Relaxed structures: IrAl

One point defect at a time was put into IrAl: Ir vacancy; N interstitial. The perfect cell has 32 atoms. Its lattice was held, and the atoms relaxed.

A neutral Ir vacancy in IrAl (Pm-3m), 32-atom cell, relaxed in LDA (VASP):
{"group": "Fm-3m", "cell": {"a": 11.912}, "sites": [["Al", "32f", 0.1191, 0.1191, 0.1191], ["Al", "32f", 0.1254, 0.1254, 0.3746], ["Ir", "4b", 0, 0, 0.5], ["Ir", "8c", 0.25, 0.25, 0.25], ["Ir", "24d", 0, 0.25, 0.25], ["Ir", "24e", 0, 0, 0.2512]]}

A neutral N interstitial in IrAl (Pm-3m), 32-atom cell, relaxed in LDA (VASP):
{"group": "Fmm2", "cell": {"a": 11.912, "b": 11.912, "c": 11.912}, "sites": [["Al", "8c", 0, 0.1206, 0.4945], ["Al", "8c", 0, 0.1237, 0.9995], ["Al", "8c", 0, 0.124, 0.7505], ["Al", "8c", 0, 0.1303, 0.2453], ["Al", "16e", 0.2446, 0.1268, 0.0018], ["Al", "16e", 0.2453, 0.1266, 0.7488], ["Ir", "8d", 0.1179, 0, 0.874], ["Ir", "8d", 0.1237, 0, 0.6229], ["Ir", "8d", 0.1301, 0, 0.1251], ["Ir", "8d", 0.1542, 0, 0.3801], ["Ir", "16e", 0.1242, 0.2493, 0.6243], ["Ir", "16e", 0.1257, 0.2473, 0.3755], ["N", "4a", 0, 0, 0.3271]]}
